Relaxed structures: Pb5CdS3Se3

In Pb5CdS3Se3, one S atom in 6 (site 1 of 3) was replaced by N, Cl or I. All runs used one cell of 24 atoms, in which the atoms and the lattice relaxed.

Pb5CdS3Se3 (Pmm2), relaxed in HSE06 (our DFT code):
{"group": "Pmm2", "cell": {"a": 4.22, "b": 6.02, "c": 12.697}, "sites": [["Cd", "1d", 0.5, 0.5, 0.1574], ["Pb", "1a", 0, 0, 0.3355], ["Pb", "1a", 0, 0, 0.6677], ["Pb", "1a", 0, 0, 0.9998], ["Pb", "1d", 0.5, 0.5, 0.4934], ["Pb", "1d", 0.5, 0.5, 0.8426], ["S", "1b", 0, 0.5, 0.0171], ["S", "1c", 0.5, 0, 0.5021], ["S", "1c", 0.5, 0, 0.833], ["Se", "1b", 0, 0.5, 0.3149], ["Se", "1b", 0, 0.5, 0.6702], ["Se", "1c", 0.5, 0, 0.1663]]}

Pb5CdS3Se3 (Pmm2), relaxed in LDA (CP2K):
{"group": "Pmm2", "cell": {"a": 4.126, "b": 5.864, "c": 12.361}, "sites": [["Cd", "1d", 0.5, 0.5, 0.1584], ["Pb", "1a", 0, 0, 0.3367], ["Pb", "1a", 0, 0, 0.6676], ["Pb", "1a", 0, 0, 0.9983], ["Pb", "1d", 0.5, 0.5, 0.4946], ["Pb", "1d", 0.5, 0.5, 0.8426], ["S", "1b", 0, 0.5, 0.0149], ["S", "1c", 0.5, 0, 0.5023], ["S", "1c", 0.5, 0, 0.8327], ["Se", "1b", 0, 0.5, 0.3158], ["Se", "1b", 0, 0.5, 0.6697], ["Se", "1c", 0.5, 0, 0.1665]]}

N substituting for S (site 1 of 3) in Pb5CdS3Se3 (Pmm2), 1 in 6, relaxed in r2SCAN (our DFT code):
24
Lattice="-4.135 5.9481 0 -4.135 -5.9481 0 4.135 0 12.7588" pbc="T T T"
S -4.135 -2.974 0.224
S -4.135 2.974 0.224
Cd -2.068 -2.959 1.994
Se -6.203 0 1.983
Cd -2.068 2.959 1.994
Se -2.068 0 2.079
Se -4.135 -2.974 4.006
Se -4.135 2.974 4.006
Pb -4.113 0 4.345
Pb -0.022 0 4.345
Pb -2.068 -2.933 6.332
S -2.068 0 6.303
Pb -2.068 2.933 6.332
S -6.203 0 6.354
Se 0 -2.974 8.551
Se 0 2.974 8.551
Pb -4.308 0 8.813
Pb 0.173 0 8.813
N 2.068 0 10.311
S -2.068 0 10.613
Pb -2.068 -3.494 10.759
Pb -2.068 3.494 10.759
Pb -4.083 0 12.708
Pb -0.052 0 12.708

N substituting for S (site 1 of 3) in Pb5CdS3Se3 (Pmm2), 1 in 6, relaxed in PBEsol (our DFT code):
24
Lattice="-4.0929 5.8778 0 -4.0929 -5.8778 0 4.0929 0 12.5365" pbc="T T T"
S -4.093 -2.939 0.204
S -4.093 2.939 0.204
Cd -2.046 -2.955 1.959
Se -6.139 0 1.96
Se -2.046 0 2.047
Cd -2.046 2.955 1.959
Se -4.093 -2.939 3.919
Se -4.093 2.939 3.919
Pb -4.08 0 4.258
Pb -0.013 0 4.258
Pb -2.046 -2.891 6.219
Pb -2.046 2.891 6.219
S -6.139 0 6.263
S -2.046 0 6.258
Se 0 -2.939 8.392
Se 0 2.939 8.392
Pb -4.275 0 8.655
Pb 0.182 0 8.655
N 2.046 0 10.252
S -2.046 0 10.414
Pb -2.046 -3.381 10.587
Pb -2.046 3.381 10.587
Pb -4.098 0 12.43
Pb 0.005 0 12.43

N substituting for S (site 1 of 3) in Pb5CdS3Se3 (Pmm2), 1 in 6, relaxed in HSE06 (our DFT code):
24
Lattice="-4.1438 5.9427 0 -4.1438 -5.9427 0 4.1438 0 12.7167" pbc="T T T"
S -4.144 -2.971 0.218
S -4.144 2.971 0.218
Cd -2.072 -2.944 1.975
Se -6.216 0 1.985
Cd -2.072 2.944 1.975
Se -2.072 0 2.106
Se -4.144 -2.971 3.999
Se -4.144 2.971 3.999
Pb -4.112 0 4.34
Pb -0.032 0 4.34
Pb -2.072 -2.926 6.295
S -2.072 0 6.283
Pb -2.072 2.926 6.295
S 2.072 0 6.376
Se 0 -2.971 8.526
Se 0 2.971 8.526
Pb -4.327 0 8.767
Pb 0.183 0 8.767
N 2.072 0 10.235
S -2.072 0 10.606
Pb -2.072 -3.515 10.71
Pb -2.072 3.515 10.71
Pb -4.063 0 12.675
Pb -0.081 0 12.675

N substituting for S (site 1 of 3) in Pb5CdS3Se3 (Pmm2), 1 in 6, relaxed in LDA (CP2K):
24
Lattice="-4.0479 5.7852 0 -4.0479 -5.7852 0 4.0479 0 12.3838" pbc="T T T"
S -4.048 -2.893 0.175
S -4.048 2.893 0.175
Se -6.072 0 1.926
Cd -2.024 -2.903 1.953
Se -2.024 0 2.013
Cd -2.024 2.903 1.953
Se -4.048 -2.893 3.899
Se -4.048 2.893 3.899
Pb -4.03 0 4.225
Pb -0.018 0 4.225
Pb -2.024 -2.852 6.163
S -6.072 0 6.163
S -2.024 0 6.164
Pb -2.024 2.852 6.163
Se 0 -2.893 8.279
Se 0 2.893 8.279
Pb -4.23 0 8.556
Pb 0.182 0 8.556
N 2.024 0 10.076
S -2.024 0 10.278
Pb -2.024 -3.316 10.448
Pb -2.024 3.316 10.448
Pb -4.043 0 12.294
Pb -0.005 0 12.294

Cl substituting for S (site 1 of 3) in Pb5CdS3Se3 (Pmm2), 1 in 6, relaxed in r2SCAN (our DFT code):
24
Lattice="-4.2684 6.0466 0 -4.2684 -6.0466 0 4.2684 0 12.7193" pbc="T T T"
Pb -8.502 0 0.094
Pb -4.304 0 0.094
S -4.268 -3.023 0.239
S -4.268 3.023 0.239
Cd -2.134 -2.98 2.007
Cd -2.134 2.98 2.007
Se -6.403 0 2.103
Se -2.134 0 2.127
Se -4.268 -3.023 4.038
Se -4.268 3.023 4.038
Pb -4.265 0 4.263
Pb -0.003 0 4.263
Pb -2.134 -3.069 6.263
Pb -2.134 3.069 6.263
S -2.134 0 6.387
S 2.134 0 6.364
Pb -4.206 0 8.352
Pb -0.062 0 8.352
Se 0 -3.023 8.556
Se 0 3.023 8.556
S -2.134 0 10.58
Cl 2.134 0 10.556
Pb -2.134 -2.855 10.726
Pb -2.134 2.855 10.726

Cl substituting for S (site 1 of 3) in Pb5CdS3Se3 (Pmm2), 1 in 6, relaxed in PBEsol (our DFT code):
24
Lattice="-4.2406 5.9766 0 -4.2406 -5.9766 0 4.2406 0 12.4759" pbc="T T T"
Pb -8.447 0 0.075
Pb -4.275 0 0.075
S -4.241 -2.988 0.23
S -4.241 2.988 0.23
Cd -2.12 -2.951 1.981
Cd -2.12 2.951 1.981
Se -6.361 0 2.067
Se -2.12 0 2.083
Se -4.241 -2.988 3.932
Se -4.241 2.988 3.932
Pb -4.239 0 4.19
Pb -0.001 0 4.19
Pb -2.12 -3.03 6.161
S 2.12 0 6.248
Pb -2.12 3.03 6.161
S -2.12 0 6.254
Pb -4.177 0 8.203
Pb -0.064 0 8.203
Se 0 -2.988 8.384
Se 0 2.988 8.384
Cl 2.12 0 10.347
S -2.12 0 10.373
Pb -2.12 -2.835 10.538
Pb -2.12 2.835 10.538

Cl substituting for S (site 1 of 3) in Pb5CdS3Se3 (Pmm2), 1 in 6, relaxed in LDA (CP2K):
24
Lattice="-4.1701 5.8863 0 -4.1701 -5.8863 0 4.1701 0 12.3477" pbc="T T T"
Pb -8.307 0 0.063
Pb -4.203 0 0.063
S -4.17 -2.943 0.192
S -4.17 2.943 0.192
Cd -2.085 -2.914 1.969
Se -6.255 0 2.038
Cd -2.085 2.914 1.969
Se -2.085 0 2.067
Se -4.17 -2.943 3.928
Se -4.17 2.943 3.928
Pb -4.167 0 4.15
Pb -0.003 0 4.15
Pb -2.085 -2.982 6.106
Pb -2.085 2.982 6.106
S -2.085 0 6.191
S 2.085 0 6.185
Pb -4.111 0 8.119
Pb -0.059 0 8.119
Se 0 -2.943 8.295
Se 0 2.943 8.295
Cl 2.085 0 10.239
S -2.085 0 10.272
Pb -2.085 -2.805 10.418
Pb -2.085 2.805 10.418

I substituting for S (site 1 of 3) in Pb5CdS3Se3 (Pmm2), 1 in 6, relaxed in r2SCAN (our DFT code):
24
Lattice="-4.2591 6.1389 -0.0547 -4.2591 -6.1389 0.0547 4.2591 -0.1153 12.9957" pbc="T T T"
Pb -4.42 0.115 0.219
Pb -4.116 -6.024 0.274
S -4.344 2.893 0.34
S -4.192 -3.246 0.395
Cd -2.138 3.007 1.937
Cd -2.138 -2.828 2.075
Se -2.138 0.005 2.154
Se -6.397 -0.345 2.296
Se -4.311 2.986 4.138
Se -4.224 -3.153 4.193
Pb -4.263 -0.015 4.355
Pb -0.014 -0.015 4.355
Pb -2.138 3.152 6.304
Pb -2.138 -3.147 6.369
S -2.138 -0.152 6.431
S -2.138 6.013 6.422
Pb -4.134 -0.043 8.423
Pb -0.142 -0.043 8.423
Se -0.01 3.013 8.735
Se -0.007 -3.125 8.789
S -2.138 -0.045 10.718
Pb -2.138 -2.843 10.844
I 2.121 -0.055 10.829
Pb -2.138 2.74 10.886

I substituting for S (site 1 of 3) in Pb5CdS3Se3 (Pmm2), 1 in 6, relaxed in PBEsol (our DFT code):
24
Lattice="-4.2222 6.0418 -0.0179 -4.2222 -6.0418 0.0179 4.2222 -0.0382 12.7184" pbc="T T T"
Pb -8.316 0.088 0.186
Pb -4.368 0.088 0.186
S -4.177 -3.09 0.276
S -4.285 2.951 0.258
Cd -2.12 -2.784 2.021
Cd -2.12 2.963 1.99
Se -2.12 0.065 2.119
Se -6.342 -0.296 2.227
Se -4.187 -3.066 4.018
Se -4.274 2.976 4
Pb -4.232 -0.006 4.272
Pb -0.007 -0.006 4.272
Pb -2.12 3.078 6.242
Pb -2.12 -3.106 6.263
S -2.12 -0.047 6.271
S -2.12 5.999 6.356
Pb -4.088 -0.017 8.257
Pb -0.152 -0.017 8.257
Se -0.01 -3.041 8.546
Se -0.007 3.001 8.528
S -2.12 -0.019 10.562
I 2.102 -0.024 10.573
Pb -2.12 -2.793 10.715
Pb -2.12 2.762 10.721

I substituting for S (site 1 of 3) in Pb5CdS3Se3 (Pmm2), 1 in 6, relaxed in HSE06 (our DFT code):
24
Lattice="-4.2441 6.1437 -0.0594 -4.2441 -6.1437 0.0594 4.2441 -0.125 13.0454" pbc="T T T"
Pb -4.398 0.121 0.226
Pb -4.108 -6.023 0.285
S -4.168 -3.27 0.412
S -4.338 2.874 0.353
Cd -2.131 3.024 1.881
Cd -2.131 -2.808 2.072
Se -2.131 0.009 2.185
Se -6.375 -0.361 2.308
Se -4.202 -3.166 4.228
Se -4.304 2.978 4.169
Pb -4.249 -0.025 4.379
Pb -0.013 -0.025 4.379
Pb -2.131 3.145 6.305
Pb -2.131 -3.156 6.377
S -2.131 -0.156 6.479
S -2.131 6.014 6.451
Pb -4.13 -0.051 8.463
Pb -0.132 -0.051 8.463
Se -0.003 -3.135 8.822
Se -0.014 3.009 8.763
Pb -2.131 -2.842 10.845
S -2.131 -0.041 10.786
I 2.113 -0.051 10.884
Pb -2.131 2.738 10.886

I substituting for S (site 1 of 3) in Pb5CdS3Se3 (Pmm2), 1 in 6, relaxed in LDA (CP2K):
24
Lattice="-4.11 5.9435 -0.0155 -4.11 -5.9435 0.0155 4.11 -0.0312 12.7229" pbc="T T T"
S -4.086 -3.05 0.248
Pb -8.096 0.085 0.181
Pb -4.251 0.085 0.181
S -4.151 2.893 0.232
Cd -2.063 -2.806 2.032
Cd -2.063 2.944 2.017
Se -2.063 0.035 2.119
Se -6.173 -0.19 2.233
Se -4.093 -3.015 4.043
Se -4.144 2.929 4.027
Pb -4.11 0.003 4.271
Pb -0.017 0.003 4.271
Pb -2.063 3.04 6.25
Pb -2.063 -3.04 6.266
S -2.063 -0.052 6.276
S -2.063 5.903 6.354
Pb -3.981 -0.011 8.263
Pb -0.146 -0.011 8.263
Se -0.01 -2.995 8.543
Se -0.007 2.948 8.527
S -2.063 -0.016 10.558
I 2.047 -0.024 10.581
Pb -2.063 -2.748 10.714
Pb -2.063 2.721 10.713
